Triclinic Ta2NbWS8 from first principles

This crystal was modelled from Nb3WO8 (C2/m; itself made from NbO2 by substitution) by replacing 66.7% of the Nb by Ta in an ordered pattern, then replacing O by S.

VASP relaxed the cell in PBEsol, with PBE PAW potentials (S, Nb_sv, Ta_pv, W_sv), a 520 eV cutoff, Gaussian smearing of 0.1 eV. A copy was also relaxed with the machine-learned potential PET-MAD-S 1.6.

Computing times, on virtual CPUs of a shared server
Method | k-points | One run
PBEsol (VASP) | 5×5×5 | 2.7 min on 6 CPUs
PET-MAD-S 1.6 | n/a | under 1 s on 1 CPU
One run is the wall time to compute the 12-atom cell from scratch, at fixed geometry with those k-points, plus any analysis of its bands, orbitals and charges, which differs between methods.

A machine-learned potential finds that this structure, once disturbed, distorts and gains at least 17 meV per atom. The density of states is a broadened average over interpolated bands, and can be 20% or more from the value at the Fermi level itself. The formation energy's elemental references include the S8 molecule.

The crystal is triclinic (P-1). Its primitive cell in fractional coordinates:
a, b, c = 6.786, 6.788, 5.957 Å; α, β, γ = 90.21°, 90.21°, 57.45°
S 0.6443 0.6457 0.2918
S 0.6486 0.1434 0.2065
S 0.8568 0.8577 0.7112
S 0.3514 0.8566 0.7935
S 0.1432 0.1423 0.2888
S 0.1431 0.6489 0.2051
S 0.3557 0.3543 0.7082
S 0.8569 0.3511 0.7949
Ta 0.5 0 0.5
Ta 0.5 0.5 0
Nb 0 0.5 0.5
W 0 0 0

Formation energy (eV/atom): PBEsol gives −0.820
Volume per atom (Å³): PBEsol gives 19.27, PET-MAD-S 1.6 gives 18.97
Bulk modulus (GPa): PET-MAD-S 1.6 gives 79
Density of states within 0.4 eV of E_F (states/eV per atom): PBEsol gives 0.53

It has no band gap in PBEsol, and the states at the Fermi level are mainly S p, W d and Ta d.

At 0 K, PET-MAD-S 1.6 finds it unstable, with imaginary vibration at the zone centre (down to 124i cm⁻¹).